Crystal record: Na2HfSO6 (R-3)

Na2HfSO6 was built from Na2TiTeO6 (R-3) by replacing Ti by Hf, then replacing Te by S.

Structure relaxed by HSE06 in our DFT code. Also run on that structure: RPA@r2SCAN (VASP). Relaxed separately: r2SCAN (our DFT code) and the hybrid HISS+SOC (our DFT code).

Computing times, on virtual CPUs of a shared AMD EPYC server
Method | k-points | One run
HSE06 (our DFT code) | 5×5×5 | 57 s on 2 CPUs
r2SCAN (our DFT code) | 5×5×5 | 31 s on 1 CPU
SCAN (GPAW) | 5×5×5 | not given
MS1 (VASP) | 5×5×5 | not given
HISS+SOC (our DFT code) | 3×3×3 | 1.7 min on 2 CPUs
RPA@r2SCAN (VASP) | n/a | not given
One run is the wall time to compute the 10-atom cell from scratch, at fixed geometry with those k-points, plus any analysis of its bands, orbitals and charges, which differs between methods. Semilocal runs correct the energies, forces and stresses of HISS+SOC (our DFT code) for a coarse k-mesh, and a single run's time leaves them out. The RPA's time for a cell covers about twenty starts of its program, on the primitive cell and several k-meshes, which count as one run.

The formation energy's elemental references include the S8 molecule. The RPA's numerical error is about 5 meV per atom in a crystal with a clear gap and 15 in one without, or at times three times that, so it doesn't resolve smaller differences. HISS is a doubly range-separated hybrid on PBE, with exact exchange only at middle range.

data_Na2HfSO6
_symmetry_space_group_name_H-M 'R-3'
_symmetry_Int_Tables_number 148
_cell_length_a 5.21
_cell_length_b 5.21
_cell_length_c 12.757
_cell_angle_alpha 90
_cell_angle_beta 90
_cell_angle_gamma 120
loop_
_atom_site_label
_atom_site_fract_x
_atom_site_fract_y
_atom_site_fract_z
O1 0.1503 0.37 0.092
Na1 0 0 0.2504
Hf1 0 0 0
S1 0 0 0.5

Property | Method and value
Band gap (eV) | HSE06 gives 5.04, r2SCAN gives 3.61, HISS+SOC gives 6.35
Formation energy (eV/atom) | HSE06 gives −1.902, r2SCAN gives −2.041, RPA@r2SCAN gives −2.037
Volume per atom (Å³) | HSE06 gives 10.00, r2SCAN gives 10.03, HISS+SOC gives 9.85
Bulk modulus (GPa) | HISS+SOC gives 196
Harmonic-mean electron mass (m_e) | r2SCAN gives 0.532, HISS+SOC gives 0.519
Shear modulus (GPa) | HISS+SOC gives 107
Debye temperature from elasticity (K) | HISS+SOC gives 656

At 0 K, HSE06 finds no imaginary vibration at the zone centre.